Relaxed structures: PbSbO2I

Films of PbSbO2I with (100) faces were cut to different thicknesses. Each has the bulk's composition, and bare surfaces. Indices refer to the conventional cell of the ordered crystal (Cmcm). The in-plane lattice was held at the bulk's, and all atoms relaxed.

The (100) surface of PbSbO2I (Cmcm), 5.7 Å film, relaxed in HSE06:
20
Lattice="13.8299 0 0 0 5.5417 0 0 0 18.4515" pbc="T T F"
O 0 0 5.612
O 0 2.771 5.612
Sb 12.896 1.385 6.622
Sb 0.934 4.156 6.622
I 3.757 1.385 7.568
I 10.073 4.156 7.568
O 0 0 8.183
O 0 2.771 8.183
Pb 8.28 1.385 9.011
Pb 5.549 4.156 9.011
Pb 1.366 1.385 9.44
Pb 12.464 4.156 9.44
O 6.915 0 10.269
O 6.915 2.771 10.269
I 10.672 1.385 10.883
I 3.158 4.156 10.883
Sb 5.981 1.385 11.83
Sb 7.849 4.156 11.83
O 6.915 0 12.84
O 6.915 2.771 12.84

The (100) surface of PbSbO2I (Cmcm), 5.7 Å film, relaxed in PBEsol:
20
Lattice="13.3465 0 0 0 5.5583 0 0 0 18.4515" pbc="T T F"
O 0 0 5.75
O 0 2.779 5.75
Sb 12.411 1.39 6.79
Sb 0.936 4.169 6.79
I 3.625 1.39 7.627
I 9.721 4.169 7.627
O 0 0 8.346
O 0 2.779 8.346
Pb 8.022 1.39 8.832
Pb 5.324 4.169 8.832
Pb 1.349 1.39 9.619
Pb 11.997 4.169 9.619
O 6.673 0 10.106
O 6.673 2.779 10.106
I 10.298 1.39 10.824
I 3.048 4.169 10.824
Sb 5.738 1.39 11.662
Sb 7.609 4.169 11.662
O 6.673 0 12.702
O 6.673 2.779 12.702

The (100) surface of PbSbO2I (Cmcm), 5.7 Å film, relaxed in r2SCAN:
20
Lattice="13.7587 0 0 0 5.5656 0 0 0 18.4515" pbc="T T F"
O 0 0 5.654
O 0 2.783 5.654
Sb 12.821 1.391 6.669
Sb 0.938 4.174 6.669
I 3.719 1.391 7.595
I 10.04 4.174 7.595
O 0 0 8.234
O 0 2.783 8.234
Pb 8.229 1.391 8.944
Pb 5.529 4.174 8.944
Pb 1.35 1.391 9.507
Pb 12.409 4.174 9.507
O 6.879 0 10.218
O 6.879 2.783 10.218
I 10.598 1.391 10.857
I 3.16 4.174 10.857
Sb 5.942 1.391 11.782
Sb 7.817 4.174 11.782
O 6.879 0 12.798
O 6.879 2.783 12.798

The (100) surface of PbSbO2I (Cmcm), 8.6 Å film, relaxed in HSE06:
30
Lattice="13.8299 0 0 0 5.5417 0 0 0 21.3239" pbc="T T F"
I 5.417 1.385 6.267
I 8.413 4.156 6.267
O 0 0 6.647
O 0 2.771 6.647
Sb 12.931 1.385 7.701
Sb 0.899 4.156 7.701
Pb 8.315 1.385 7.857
Pb 5.514 4.156 7.857
O 0 0 9.185
O 0 2.771 9.185
O 6.915 0 9.394
O 6.915 2.771 9.394
Pb 1.236 1.385 10.662
Sb 5.957 1.385 10.662
I 10.142 1.385 10.662
I 3.688 4.156 10.662
Sb 7.873 4.156 10.662
Pb 12.594 4.156 10.662
O 6.915 0 11.929
O 6.915 2.771 11.929
O 0 0 12.139
O 0 2.771 12.139
Pb 8.315 1.385 13.467
Pb 5.514 4.156 13.467
Sb 12.931 1.385 13.623
Sb 0.899 4.156 13.623
O 0 0 14.677
O 0 2.771 14.677
I 5.417 1.385 15.057
I 8.413 4.156 15.057

The (100) surface of PbSbO2I (Cmcm), 8.6 Å film, relaxed in PBEsol:
30
Lattice="13.3465 0 0 0 5.5583 0 0 0 21.3239" pbc="T T F"
I 5.2 1.39 6.332
I 8.147 4.169 6.332
O 0 0 6.613
O 0 2.779 6.613
Sb 12.443 1.39 7.691
Sb 0.904 4.169 7.691
Pb 8.064 1.39 7.867
Pb 5.282 4.169 7.867
O 0 0 9.181
O 0 2.779 9.181
O 6.673 0 9.381
O 6.673 2.779 9.381
Pb 1.237 1.39 10.662
Sb 5.696 1.39 10.662
I 9.845 1.39 10.662
I 3.501 4.169 10.662
Sb 7.65 4.169 10.662
Pb 12.11 4.169 10.662
O 6.673 0 11.943
O 6.673 2.779 11.943
O 0 0 12.142
O 0 2.779 12.142
Pb 8.064 1.39 13.457
Pb 5.282 4.169 13.457
Sb 12.443 1.39 13.633
Sb 0.904 4.169 13.633
O 0 0 14.711
O 0 2.779 14.711
I 5.2 1.39 14.992
I 8.147 4.169 14.992

The (100) surface of PbSbO2I (Cmcm), 8.6 Å film, relaxed in r2SCAN:
30
Lattice="13.7587 0 0 0 5.5656 0 0 0 21.3239" pbc="T T F"
I 5.347 1.391 6.295
I 8.412 4.174 6.295
O 0 0 6.634
O 0 2.783 6.634
Sb 12.855 1.391 7.694
Sb 0.904 4.174 7.694
Pb 8.286 1.391 7.866
Pb 5.473 4.174 7.866
O 0 0 9.185
O 0 2.783 9.185
O 6.879 0 9.391
O 6.879 2.783 9.391
Pb 1.241 1.391 10.662
Sb 5.913 1.391 10.662
I 10.12 1.391 10.662
I 3.639 4.174 10.662
Sb 7.846 4.174 10.662
Pb 12.518 4.174 10.662
O 6.879 0 11.933
O 6.879 2.783 11.933
O 0 0 12.139
O 0 2.783 12.139
Pb 8.286 1.391 13.458
Pb 5.473 4.174 13.458
Sb 12.855 1.391 13.63
Sb 0.904 4.174 13.63
O 0 0 14.69
O 0 2.783 14.69
I 5.347 1.391 15.029
I 8.412 4.174 15.029

The (100) surface of PbSbO2I (Cmcm), 11.5 Å film, relaxed in HSE06:
40
Lattice="13.8299 0 0 0 5.5417 0 0 0 24.1963" pbc="T T F"
O 0 0 6.173
O 0 2.771 6.173
Sb 12.905 1.385 7.193
Sb 0.925 4.156 7.193
I 4.251 1.385 7.311
I 9.579 4.156 7.311
Pb 8.253 1.385 8.277
Pb 5.577 4.156 8.277
O 0 0 8.73
O 0 2.771 8.73
O 6.915 0 9.857
O 6.915 2.771 9.857
Pb 1.314 1.385 10.052
Pb 12.516 4.156 10.052
I 10.274 1.385 10.506
I 3.556 4.156 10.506
Sb 5.967 1.385 11.147
Sb 7.863 4.156 11.147
O 0 0 11.803
O 0 2.771 11.803
O 6.915 0 12.393
O 6.915 2.771 12.393
Sb 12.882 1.385 13.049
Sb 0.948 4.156 13.049
I 3.359 1.385 13.69
I 10.471 4.156 13.69
Pb 8.229 1.385 14.144
Pb 5.601 4.156 14.144
O 0 0 14.339
O 0 2.771 14.339
O 6.915 0 15.466
O 6.915 2.771 15.466
Pb 1.338 1.385 15.919
Pb 12.492 4.156 15.919
I 11.166 1.385 16.885
I 2.664 4.156 16.885
Sb 5.99 1.385 17.003
Sb 7.84 4.156 17.003
O 6.915 0 18.023
O 6.915 2.771 18.023

The (100) surface of PbSbO2I (Cmcm), 11.5 Å film, relaxed in PBEsol:
40
Lattice="13.3465 0 0 0 5.5583 0 0 0 24.1963" pbc="T T F"
O 0 0 6.245
O 0 2.779 6.245
Sb 12.423 1.39 7.3
Sb 0.923 4.169 7.3
I 3.857 1.39 7.559
I 9.49 4.169 7.559
Pb 8.045 1.39 8.258
Pb 5.301 4.169 8.258
O 0 0 8.833
O 0 2.779 8.833
O 6.673 0 9.73
O 6.673 2.779 9.73
Pb 1.321 1.39 10.162
Pb 12.026 4.169 10.162
I 9.919 1.39 10.619
I 3.428 4.169 10.619
Sb 5.701 1.39 11.057
Sb 7.645 4.169 11.057
O 0 0 11.895
O 0 2.779 11.895
O 6.673 0 12.301
O 6.673 2.779 12.301
Sb 12.375 1.39 13.14
Sb 0.972 4.169 13.14
I 3.246 1.39 13.577
I 10.101 4.169 13.577
Pb 7.994 1.39 14.034
Pb 5.352 4.169 14.034
O 0 0 14.466
O 0 2.779 14.466
O 6.673 0 15.363
O 6.673 2.779 15.363
Pb 1.372 1.39 15.938
Pb 11.974 4.169 15.938
I 10.53 1.39 16.638
I 2.816 4.169 16.638
Sb 5.75 1.39 16.896
Sb 7.596 4.169 16.896
O 6.673 0 17.952
O 6.673 2.779 17.952

The (100) surface of PbSbO2I (Cmcm), 11.5 Å film, relaxed in r2SCAN:
40
Lattice="13.7587 0 0 0 5.5656 0 0 0 24.1963" pbc="T T F"
O 0 0 6.198
O 0 2.783 6.198
Sb 12.83 1.391 7.225
Sb 0.928 4.174 7.225
I 4.151 1.391 7.354
I 9.608 4.174 7.354
Pb 8.221 1.391 8.252
Pb 5.538 4.174 8.252
O 0 0 8.769
O 0 2.783 8.769
O 6.879 0 9.811
O 6.879 2.783 9.811
Pb 1.32 1.391 10.089
Pb 12.439 4.174 10.089
I 10.219 1.391 10.517
I 3.539 4.174 10.517
Sb 5.925 1.391 11.114
Sb 7.834 4.174 11.114
O 0 0 11.834
O 0 2.783 11.834
O 6.879 0 12.362
O 6.879 2.783 12.362
Sb 12.804 1.391 13.083
Sb 0.955 4.174 13.083
I 3.34 1.391 13.68
I 10.419 4.174 13.68
Pb 8.199 1.391 14.107
Pb 5.56 4.174 14.107
O 0 0 14.386
O 0 2.783 14.386
O 6.879 0 15.427
O 6.879 2.783 15.427
Pb 1.342 1.391 15.945
Pb 12.417 4.174 15.945
I 11.03 1.391 16.842
I 2.728 4.174 16.842
Sb 5.951 1.391 16.971
Sb 7.808 4.174 16.971
O 6.879 0 17.999
O 6.879 2.783 17.999
